Orthorhombic MgGeO3 from first principles

The starting structure is that of MgSiO3 (Pnma), with Si replaced by Ge.

Structure relaxed by PBEsol in the program GPAW. Also run on that structure: the hybrid HSE06@PBE (GPAW). Relaxed separately: the machine-learned potential SevenNet-0.

Computing times, on virtual CPUs of a shared server
Method | k-points | One run
PBEsol (GPAW) | 5×3×5 | 4.6 min on 6 CPUs
HSE06@PBE (GPAW) | 3×2×3 | 4.5 min on 4 CPUs
SevenNet-0 | n/a | under 1 s on 1 CPU
One run is the wall time to compute the 20-atom cell from scratch, at fixed geometry with those k-points, plus any analysis of its bands, orbitals and charges, which differs between methods.

data_MgGeO3
_symmetry_space_group_name_H-M 'Pnma'
_symmetry_Int_Tables_number 62
_cell_length_a 5.157
_cell_length_b 7.257
_cell_length_c 4.974
_cell_angle_alpha 90
_cell_angle_beta 90
_cell_angle_gamma 90
loop_
_atom_site_label
_atom_site_fract_x
_atom_site_fract_y
_atom_site_fract_z
O1 0.1936 0.5643 0.1877
O2 0.4459 0.25 0.1227
Mg1 0.0602 0.25 0.9844
Ge1 0 0 0.5

Mg has 4 O at 2.04 to 2.10 Å; Ge has 6 O at 1.89 to 1.93 Å.

Property | Method and value
Band gap (eV) | PBEsol gives 3.00, HSE06@PBE gives 4.60
Formation energy (eV/atom) | PBEsol gives −2.145, SevenNet-0 gives −2.070
Volume per atom (Å³) | PBEsol gives 9.31, SevenNet-0 gives 9.57
Bulk modulus (GPa) | SevenNet-0 gives 186
Harmonic-mean electron mass (m_e) | PBEsol gives 0.378
Shear modulus (GPa) | SevenNet-0 gives 101
Debye temperature from elasticity (K) | SevenNet-0 gives 698
Highest TO phonon at Γ (cm⁻¹) | SevenNet-0 gives 722

In PBEsol the gap is direct; the valence edge is mainly O p; the conduction edge is mainly Ge s, O s and O p. The force field rigid-ion Morse disagrees on the highest TO phonon at Γ, giving 914 cm⁻¹.

A sample of this composition has been made, with a cell that fits R-3 (Hunt et al., 2020).

At 0 K, PBEsol in the program VASP finds it unstable, with imaginary vibration at the zone centre (down to 68i cm⁻¹).